Relaxed structures: KMgP

In strained KMgP, one K atom in 8 was replaced by Ca or Ba. All runs used one cell of 24 atoms, in which the atoms and the lattice normal to the strained plane relaxed.

KMgP (Cmme), under -4.5% of biaxial strain in the (110) plane (on the ordered crystal's own axes), relaxed in PBEsol (VASP):
{"group": "Cmme", "cell": {"a": 5.97, "b": 6.385, "c": 7.185}, "sites": [["K", "4g", 0, 0.25, 0.6365], ["Mg", "4a", 0.25, 0, 0], ["P", "4g", 0, 0.25, 0.1928]]}

Ca substituting for K in KMgP (Cmme), under -4.5% of biaxial strain in the (110) plane (on the ordered crystal's own axes), 1 in 8, spin-polarized, relaxed in PBEsol (VASP):
{"group": "Fmm2", "cell": {"a": 11.941, "b": 12.692, "c": 14.37}, "sites": [["Ca", "4a", 0, 0, 0.5837], ["K", "4a", 0, 0, 0.0648], ["K", "8b", 0.25, 0.25, 0.0671], ["K", "8c", 0, 0.2493, 0.4314], ["K", "8d", 0.2495, 0, 0.9313], ["Mg", "16e", 0.1249, 0.1248, 0.2485], ["Mg", "16e", 0.1254, 0.1259, 0.7515], ["P", "4a", 0, 0, 0.3524], ["P", "4a", 0, 0, 0.8458], ["P", "8b", 0.25, 0.25, 0.3455], ["P", "8c", 0, 0.2455, 0.6509], ["P", "8d", 0.2444, 0, 0.6504]]}

Ba substituting for K in KMgP (Cmme), under -4.5% of biaxial strain in the (110) plane (on the ordered crystal's own axes), 1 in 8, relaxed in PBEsol (VASP):
{"group": "Fmm2", "cell": {"a": 11.941, "b": 12.806, "c": 14.37}, "sites": [["Ba", "4a", 0, 0, 0.5673], ["K", "4a", 0, 0, 0.0689], ["K", "8b", 0.25, 0.25, 0.0679], ["K", "8c", 0, 0.2459, 0.9317], ["K", "8d", 0.2467, 0, 0.9311], ["Mg", "16e", 0.1252, 0.1262, 0.2497], ["Mg", "16e", 0.1262, 0.126, 0.7515], ["P", "4a", 0, 0, 0.3453], ["P", "4a", 0, 0, 0.8455], ["P", "8b", 0.25, 0.25, 0.3472], ["P", "8c", 0, 0.2473, 0.6527], ["P", "8d", 0.249, 0, 0.6534]]}
